Relaxed structures: In2Al5Sb6As

Biaxial strain was applied to In2Al5Sb6As in the (0001) plane. Positive strain is tensile. Indices refer to the conventional cell of the ordered crystal (R3m). The atoms and the rest of the lattice relaxed, so that the only stress is the imposed one.

In2Al5Sb6As (R3m), relaxed in HSE06 (VASP):
{"group": "R3m", "cell": {"a": 4.389, "c": 75.426}, "sites": [["Al", "3a", 0, 0, 0.1443], ["Al", "3a", 0, 0, 0.285], ["Al", "3a", 0, 0, 0.4306], ["Al", "3a", 0, 0, 0.858], ["Al", "3a", 0, 0, 0.9987], ["As", "3a", 0, 0, 0.5336], ["In", "3a", 0, 0, 0.5687], ["In", "3a", 0, 0, 0.7143], ["Sb", "3a", 0, 0, 0.1089], ["Sb", "3a", 0, 0, 0.2497], ["Sb", "3a", 0, 0, 0.3954], ["Sb", "3a", 0, 0, 0.6769], ["Sb", "3a", 0, 0, 0.8226], ["Sb", "3a", 0, 0, 0.9633]]}

In2Al5Sb6As (R3m), relaxed in r2SCAN-L (VASP):
{"group": "R3m", "cell": {"a": 4.393, "c": 75.521}, "sites": [["Al", "3a", 0, 0, 0.1443], ["Al", "3a", 0, 0, 0.285], ["Al", "3a", 0, 0, 0.4307], ["Al", "3a", 0, 0, 0.8579], ["Al", "3a", 0, 0, 0.9987], ["As", "3a", 0, 0, 0.5333], ["In", "3a", 0, 0, 0.5686], ["In", "3a", 0, 0, 0.7143], ["Sb", "3a", 0, 0, 0.1089], ["Sb", "3a", 0, 0, 0.2499], ["Sb", "3a", 0, 0, 0.3956], ["Sb", "3a", 0, 0, 0.6768], ["Sb", "3a", 0, 0, 0.8225], ["Sb", "3a", 0, 0, 0.9633]]}

In2Al5Sb6As (R3m), -1.5% biaxial strain in the (0001) plane, relaxed in HSE06 (VASP):
{"group": "R3m", "cell": {"a": 4.323, "c": 76.038}, "sites": [["Al", "3a", 0, 0, 0.1442], ["Al", "3a", 0, 0, 0.2848], ["Al", "3a", 0, 0, 0.4305], ["Al", "3a", 0, 0, 0.8579], ["Al", "3a", 0, 0, 0.9986], ["As", "3a", 0, 0, 0.5337], ["In", "3a", 0, 0, 0.5684], ["In", "3a", 0, 0, 0.7141], ["Sb", "3a", 0, 0, 0.1091], ["Sb", "3a", 0, 0, 0.2499], ["Sb", "3a", 0, 0, 0.3956], ["Sb", "3a", 0, 0, 0.6771], ["Sb", "3a", 0, 0, 0.8228], ["Sb", "3a", 0, 0, 0.9634]]}

In2Al5Sb6As (R3m), -1.5% biaxial strain in the (0001) plane, relaxed in PBEsol (VASP):
{"group": "R3m", "cell": {"a": 4.32, "c": 75.941}, "sites": [["Al", "3a", 0, 0, 0.1443], ["Al", "3a", 0, 0, 0.2847], ["Al", "3a", 0, 0, 0.4305], ["Al", "3a", 0, 0, 0.8582], ["Al", "3a", 0, 0, 0.9986], ["As", "3a", 0, 0, 0.5336], ["In", "3a", 0, 0, 0.5683], ["In", "3a", 0, 0, 0.714], ["Sb", "3a", 0, 0, 0.1091], ["Sb", "3a", 0, 0, 0.2498], ["Sb", "3a", 0, 0, 0.3956], ["Sb", "3a", 0, 0, 0.6771], ["Sb", "3a", 0, 0, 0.8229], ["Sb", "3a", 0, 0, 0.9634]]}

In2Al5Sb6As (R3m), -1.5% biaxial strain in the (0001) plane, relaxed in r2SCAN (VASP):
{"group": "R3m", "cell": {"a": 4.331, "c": 76.163}, "sites": [["Al", "3a", 0, 0, 0.1442], ["Al", "3a", 0, 0, 0.2848], ["Al", "3a", 0, 0, 0.4305], ["Al", "3a", 0, 0, 0.858], ["Al", "3a", 0, 0, 0.9986], ["As", "3a", 0, 0, 0.5336], ["In", "3a", 0, 0, 0.5684], ["In", "3a", 0, 0, 0.7141], ["Sb", "3a", 0, 0, 0.1091], ["Sb", "3a", 0, 0, 0.2499], ["Sb", "3a", 0, 0, 0.3956], ["Sb", "3a", 0, 0, 0.6771], ["Sb", "3a", 0, 0, 0.8228], ["Sb", "3a", 0, 0, 0.9634]]}

In2Al5Sb6As (R3m), -1.5% biaxial strain in the (0001) plane, relaxed in r2SCAN-L (VASP):
{"group": "R3m", "cell": {"a": 4.327, "c": 76.168}, "sites": [["Al", "3a", 0, 0, 0.1442], ["Al", "3a", 0, 0, 0.2849], ["Al", "3a", 0, 0, 0.4306], ["Al", "3a", 0, 0, 0.8578], ["Al", "3a", 0, 0, 0.9985], ["As", "3a", 0, 0, 0.5334], ["In", "3a", 0, 0, 0.5683], ["In", "3a", 0, 0, 0.7141], ["Sb", "3a", 0, 0, 0.1091], ["Sb", "3a", 0, 0, 0.2501], ["Sb", "3a", 0, 0, 0.3958], ["Sb", "3a", 0, 0, 0.677], ["Sb", "3a", 0, 0, 0.8227], ["Sb", "3a", 0, 0, 0.9635]]}

In2Al5Sb6As (R3m), -3% biaxial strain in the (0001) plane, relaxed in HSE06 (VASP):
{"group": "R3m", "cell": {"a": 4.257, "c": 76.706}, "sites": [["Al", "3a", 0, 0, 0.144], ["Al", "3a", 0, 0, 0.2846], ["Al", "3a", 0, 0, 0.4303], ["Al", "3a", 0, 0, 0.8578], ["Al", "3a", 0, 0, 0.9984], ["As", "3a", 0, 0, 0.5337], ["In", "3a", 0, 0, 0.5682], ["In", "3a", 0, 0, 0.7138], ["Sb", "3a", 0, 0, 0.1093], ["Sb", "3a", 0, 0, 0.2501], ["Sb", "3a", 0, 0, 0.3958], ["Sb", "3a", 0, 0, 0.6773], ["Sb", "3a", 0, 0, 0.823], ["Sb", "3a", 0, 0, 0.9636]]}

In2Al5Sb6As (R3m), -3% biaxial strain in the (0001) plane, relaxed in PBEsol (VASP):
{"group": "R3m", "cell": {"a": 4.254, "c": 76.644}, "sites": [["Al", "3a", 0, 0, 0.0016], ["Al", "3a", 0, 0, 0.142], ["Al", "3a", 0, 0, 0.5696], ["Al", "3a", 0, 0, 0.7155], ["Al", "3a", 0, 0, 0.8559], ["As", "3a", 0, 0, 0.4663], ["In", "3a", 0, 0, 0.2862], ["In", "3a", 0, 0, 0.432], ["Sb", "3a", 0, 0, 0.0364], ["Sb", "3a", 0, 0, 0.1768], ["Sb", "3a", 0, 0, 0.3227], ["Sb", "3a", 0, 0, 0.6042], ["Sb", "3a", 0, 0, 0.75], ["Sb", "3a", 0, 0, 0.8907]]}

In2Al5Sb6As (R3m), -3% biaxial strain in the (0001) plane, relaxed in r2SCAN (VASP):
{"group": "R3m", "cell": {"a": 4.265, "c": 76.805}, "sites": [["Al", "3a", 0, 0, 0.0016], ["Al", "3a", 0, 0, 0.1421], ["Al", "3a", 0, 0, 0.5696], ["Al", "3a", 0, 0, 0.7154], ["Al", "3a", 0, 0, 0.8559], ["As", "3a", 0, 0, 0.4663], ["In", "3a", 0, 0, 0.2862], ["In", "3a", 0, 0, 0.4319], ["Sb", "3a", 0, 0, 0.0364], ["Sb", "3a", 0, 0, 0.177], ["Sb", "3a", 0, 0, 0.3228], ["Sb", "3a", 0, 0, 0.6042], ["Sb", "3a", 0, 0, 0.7499], ["Sb", "3a", 0, 0, 0.8907]]}

In2Al5Sb6As (R3m), -3% biaxial strain in the (0001) plane, relaxed in r2SCAN-L (VASP):
{"group": "R3m", "cell": {"a": 4.261, "c": 76.82}, "sites": [["Al", "3a", 0, 0, 0.1441], ["Al", "3a", 0, 0, 0.2848], ["Al", "3a", 0, 0, 0.4304], ["Al", "3a", 0, 0, 0.8577], ["Al", "3a", 0, 0, 0.9982], ["As", "3a", 0, 0, 0.5336], ["In", "3a", 0, 0, 0.5681], ["In", "3a", 0, 0, 0.7137], ["Sb", "3a", 0, 0, 0.1094], ["Sb", "3a", 0, 0, 0.2503], ["Sb", "3a", 0, 0, 0.396], ["Sb", "3a", 0, 0, 0.6771], ["Sb", "3a", 0, 0, 0.823], ["Sb", "3a", 0, 0, 0.9636]]}

In2Al5Sb6As (R3m), -4.5% biaxial strain in the (0001) plane, relaxed in HSE06 (VASP):
{"group": "R3m", "cell": {"a": 4.192, "c": 77.358}, "sites": [["Al", "3a", 0, 0, 0.0018], ["Al", "3a", 0, 0, 0.1423], ["Al", "3a", 0, 0, 0.5698], ["Al", "3a", 0, 0, 0.7156], ["Al", "3a", 0, 0, 0.8561], ["As", "3a", 0, 0, 0.4662], ["In", "3a", 0, 0, 0.2864], ["In", "3a", 0, 0, 0.4321], ["Sb", "3a", 0, 0, 0.0362], ["Sb", "3a", 0, 0, 0.1768], ["Sb", "3a", 0, 0, 0.3226], ["Sb", "3a", 0, 0, 0.604], ["Sb", "3a", 0, 0, 0.7497], ["Sb", "3a", 0, 0, 0.8905]]}

In2Al5Sb6As (R3m), -4.5% biaxial strain in the (0001) plane, relaxed in PBEsol (VASP):
{"group": "R3m", "cell": {"a": 4.189, "c": 77.375}, "sites": [["Al", "3a", 0, 0, 0.144], ["Al", "3a", 0, 0, 0.2843], ["Al", "3a", 0, 0, 0.4302], ["Al", "3a", 0, 0, 0.8579], ["Al", "3a", 0, 0, 0.9982], ["As", "3a", 0, 0, 0.5338], ["In", "3a", 0, 0, 0.5677], ["In", "3a", 0, 0, 0.7135], ["Sb", "3a", 0, 0, 0.1096], ["Sb", "3a", 0, 0, 0.2502], ["Sb", "3a", 0, 0, 0.396], ["Sb", "3a", 0, 0, 0.6775], ["Sb", "3a", 0, 0, 0.8234], ["Sb", "3a", 0, 0, 0.9638]]}

In2Al5Sb6As (R3m), -4.5% biaxial strain in the (0001) plane, relaxed in r2SCAN (VASP):
{"group": "R3m", "cell": {"a": 4.199, "c": 77.466}, "sites": [["Al", "3a", 0, 0, 0.1439], ["Al", "3a", 0, 0, 0.2844], ["Al", "3a", 0, 0, 0.4302], ["Al", "3a", 0, 0, 0.8578], ["Al", "3a", 0, 0, 0.9982], ["As", "3a", 0, 0, 0.5338], ["In", "3a", 0, 0, 0.5678], ["In", "3a", 0, 0, 0.7136], ["Sb", "3a", 0, 0, 0.1095], ["Sb", "3a", 0, 0, 0.2503], ["Sb", "3a", 0, 0, 0.3961], ["Sb", "3a", 0, 0, 0.6774], ["Sb", "3a", 0, 0, 0.8233], ["Sb", "3a", 0, 0, 0.9638]]}

In2Al5Sb6As (R3m), -4.5% biaxial strain in the (0001) plane, relaxed in r2SCAN-L (VASP):
{"group": "R3m", "cell": {"a": 4.195, "c": 77.487}, "sites": [["Al", "3a", 0, 0, 0.0019], ["Al", "3a", 0, 0, 0.1424], ["Al", "3a", 0, 0, 0.5697], ["Al", "3a", 0, 0, 0.7154], ["Al", "3a", 0, 0, 0.8562], ["As", "3a", 0, 0, 0.4663], ["In", "3a", 0, 0, 0.2865], ["In", "3a", 0, 0, 0.4321], ["Sb", "3a", 0, 0, 0.0362], ["Sb", "3a", 0, 0, 0.1768], ["Sb", "3a", 0, 0, 0.3227], ["Sb", "3a", 0, 0, 0.6038], ["Sb", "3a", 0, 0, 0.7495], ["Sb", "3a", 0, 0, 0.8905]]}

In2Al5Sb6As (R3m), -4.5% biaxial strain in the (0001) plane, other dimensions held, relaxed in HSE06 (VASP):
{"group": "R3m", "cell": {"a": 4.192, "c": 75.425}, "sites": [["Al", "3a", 0, 0, 0.0017], ["Al", "3a", 0, 0, 0.1421], ["Al", "3a", 0, 0, 0.5696], ["Al", "3a", 0, 0, 0.7154], ["Al", "3a", 0, 0, 0.8559], ["As", "3a", 0, 0, 0.4665], ["In", "3a", 0, 0, 0.2863], ["In", "3a", 0, 0, 0.4321], ["Sb", "3a", 0, 0, 0.0364], ["Sb", "3a", 0, 0, 0.1769], ["Sb", "3a", 0, 0, 0.3228], ["Sb", "3a", 0, 0, 0.6041], ["Sb", "3a", 0, 0, 0.7499], ["Sb", "3a", 0, 0, 0.8906]]}

In2Al5Sb6As (R3m), -4.5% biaxial strain in the (0001) plane, other dimensions held, relaxed in PBEsol (VASP):
{"group": "R3m", "cell": {"a": 4.189, "c": 75.251}, "sites": [["Al", "3a", 0, 0, 0.1442], ["Al", "3a", 0, 0, 0.2845], ["Al", "3a", 0, 0, 0.4304], ["Al", "3a", 0, 0, 0.8581], ["Al", "3a", 0, 0, 0.9983], ["As", "3a", 0, 0, 0.5335], ["In", "3a", 0, 0, 0.5678], ["In", "3a", 0, 0, 0.7137], ["Sb", "3a", 0, 0, 0.1094], ["Sb", "3a", 0, 0, 0.25], ["Sb", "3a", 0, 0, 0.3959], ["Sb", "3a", 0, 0, 0.6773], ["Sb", "3a", 0, 0, 0.8232], ["Sb", "3a", 0, 0, 0.9636]]}

In2Al5Sb6As (R3m), -4.5% biaxial strain in the (0001) plane, other dimensions held, relaxed in r2SCAN (VASP):
{"group": "R3m", "cell": {"a": 4.199, "c": 75.546}, "sites": [["Al", "3a", 0, 0, 0.1441], ["Al", "3a", 0, 0, 0.2846], ["Al", "3a", 0, 0, 0.4304], ["Al", "3a", 0, 0, 0.858], ["Al", "3a", 0, 0, 0.9983], ["As", "3a", 0, 0, 0.5335], ["In", "3a", 0, 0, 0.5679], ["In", "3a", 0, 0, 0.7137], ["Sb", "3a", 0, 0, 0.1094], ["Sb", "3a", 0, 0, 0.2501], ["Sb", "3a", 0, 0, 0.396], ["Sb", "3a", 0, 0, 0.6772], ["Sb", "3a", 0, 0, 0.8232], ["Sb", "3a", 0, 0, 0.9636]]}

In2Al5Sb6As (R3m), -4.5% biaxial strain in the (0001) plane, other dimensions held, relaxed in r2SCAN-L (VASP):
{"group": "R3m", "cell": {"a": 4.195, "c": 75.522}, "sites": [["Al", "3a", 0, 0, 0.0018], ["Al", "3a", 0, 0, 0.1422], ["Al", "3a", 0, 0, 0.5695], ["Al", "3a", 0, 0, 0.7153], ["Al", "3a", 0, 0, 0.8558], ["As", "3a", 0, 0, 0.4666], ["In", "3a", 0, 0, 0.2864], ["In", "3a", 0, 0, 0.4321], ["Sb", "3a", 0, 0, 0.0364], ["Sb", "3a", 0, 0, 0.1769], ["Sb", "3a", 0, 0, 0.3229], ["Sb", "3a", 0, 0, 0.6039], ["Sb", "3a", 0, 0, 0.7497], ["Sb", "3a", 0, 0, 0.8905]]}
